Relaxed structures: Li2ZnSi3

One point defect at a time was put into Li2ZnSi3: Li vacancy (10-fold site); Li-on-Si antisite (next to 3 Li and 4 Si). The perfect cell has 24 atoms. Its lattice was held, and the atoms relaxed.

Li2ZnSi3 (Cm), relaxed in PBE (GPAW):
{"group": "Cm", "cell": {"a": 7.053, "b": 4.072, "c": 6.572, "beta": 90.0}, "sites": [["Li", "2a", 0.1666, 0.5, 0.7157], ["Li", "2a", 0.1667, 0.5, 0.29], ["Si", "2a", 0.3333, 0, 0.929], ["Si", "2a", 0.3334, 0, 0.5528], ["Si", "2a", 0.5, 0.5, 0.0596], ["Zn", "2a", 0, 0, 0.4528]]}

A neutral Li vacancy (10-fold site) in Li2ZnSi3 (Cm), 24-atom cell, relaxed in PBE (GPAW):
23
Lattice="-4.0721 0 -6.5725 4.0721 0 -6.5725 -4.0721 -7.0531 0" pbc="T T T"
Si -2.028 -5.884 -10.224
Si 0 -2.349 -10.189
Zn -4.072 -6.98 -9.516
Zn -2.101 -3.564 -9.505
Li 0 -4.679 -8.509
Li -2.014 -1.186 -8.513
Li 2.014 -1.186 -8.513
Si -4.072 -7.037 -7.006
Si -2.048 -3.533 -6.987
Si -6.101 -5.879 -6.108
Si -2.044 -5.879 -6.108
Si -4.072 -2.355 -6.088
Si 0 -2.348 -6.1
Li -4.072 -4.691 -4.713
Li -2.036 -1.187 -4.712
Li 2.036 -1.187 -4.712
Li 0 -4.692 -4.586
Si -2.045 -5.884 -3.652
Si 0 -2.338 -3.636
Zn -4.072 -7.052 -2.98
Zn -1.971 -3.564 -2.933
Si -2.024 -3.533 -0.414
Si 0 0.001 -0.41

A neutral Li-on-Si antisite (next to 3 Li and 4 Si) in Li2ZnSi3 (Cm), 24-atom cell, relaxed in PBE (GPAW):
24
Lattice="-4.0721 0 -6.5725 4.0721 0 -6.5725 -4.0721 -7.0531 0" pbc="T T T"
Li -3.669 -4.928 -11.534
Si 0.016 -2.367 -10.19
Si -2.036 -5.897 -9.742
Zn -2.036 -3.511 -9.534
Zn -0.031 -0.019 -9.447
Li -4.075 -4.636 -8.452
Li 0.003 -4.636 -8.452
Li -2.036 -1.254 -8.347
Li 2.036 -1.185 -8.264
Li -6.108 -5.885 -7.189
Si -2.036 -3.534 -6.911
Si 0.045 -0.037 -6.845
Si -2.036 -5.905 -6.072
Si -4.11 -2.345 -6.06
Si 0.038 -2.345 -6.06
Li -4.476 -4.928 -4.961
Li -2.036 -0.799 -4.89
Li 2.036 -1.155 -4.638
Si -2.036 -5.806 -3.625
Si -0.016 -2.367 -3.618
Zn -2.036 -3.466 -2.882
Zn 0.031 -0.019 -2.874
Si -2.036 -3.471 -0.308
Si -0.045 -0.037 -0.272
